Relaxed structures: Ta3Nb5N8

Hydrostatic pressure was applied to Ta3Nb5N8. The atoms and the lattice relaxed at each pressure.

Ta3Nb5N8 (Pm), at 4 GPa, relaxed in PBEsol:
{"group": "Pm", "cell": {"a": 5.093, "b": 5.509, "c": 5.889, "beta": 90.01}, "sites": [["N", "2c", 0.0028, 0.2506, 0.4963], ["N", "2c", 0.4989, 0.2507, 0.7482], ["N", "2c", 0.4991, 0.2507, 0.2518], ["N", "2c", 0.9993, 0.2495, 0.0037], ["Nb", "1a", 0.1666, 0, 0.7503], ["Nb", "1a", 0.6648, 0, 0.9994], ["Nb", "1a", 0.6673, 0, 0.5006], ["Nb", "1b", 0.3327, 0.5, 0.9995], ["Nb", "1b", 0.8337, 0.5, 0.7502], ["Ta", "1a", 0.1675, 0, 0.2496], ["Ta", "1b", 0.3345, 0.5, 0.5006], ["Ta", "1b", 0.833, 0.5, 0.2498]]}

Ta3Nb5N8 (Pm), at 8 GPa, relaxed in PBEsol:
{"group": "Pm", "cell": {"a": 5.075, "b": 5.489, "c": 5.868, "beta": 90.01}, "sites": [["N", "2c", 0.0027, 0.2505, 0.4965], ["N", "2c", 0.499, 0.2507, 0.7482], ["N", "2c", 0.4991, 0.2506, 0.2517], ["N", "2c", 0.9993, 0.2495, 0.0036], ["Nb", "1a", 0.1665, 0, 0.7503], ["Nb", "1a", 0.6648, 0, 0.9994], ["Nb", "1a", 0.6673, 0, 0.5006], ["Nb", "1b", 0.3327, 0.5, 0.9995], ["Nb", "1b", 0.8338, 0.5, 0.7502], ["Ta", "1a", 0.1675, 0, 0.2496], ["Ta", "1b", 0.3344, 0.5, 0.5006], ["Ta", "1b", 0.833, 0.5, 0.2498]]}

Ta3Nb5N8 (Pm), at 16 GPa, relaxed in PBEsol:
{"group": "Pm", "cell": {"a": 5.041, "b": 5.452, "c": 5.829, "beta": 90.01}, "sites": [["N", "2c", 0.0025, 0.2505, 0.4967], ["N", "2c", 0.499, 0.2506, 0.7484], ["N", "2c", 0.4992, 0.2506, 0.2516], ["N", "2c", 0.9993, 0.2495, 0.0033], ["Nb", "1a", 0.1665, 0, 0.7503], ["Nb", "1a", 0.6648, 0, 0.9994], ["Nb", "1a", 0.6673, 0, 0.5006], ["Nb", "1b", 0.3328, 0.5, 0.9995], ["Nb", "1b", 0.8338, 0.5, 0.7502], ["Ta", "1a", 0.1675, 0, 0.2496], ["Ta", "1b", 0.3344, 0.5, 0.5006], ["Ta", "1b", 0.833, 0.5, 0.2498]]}
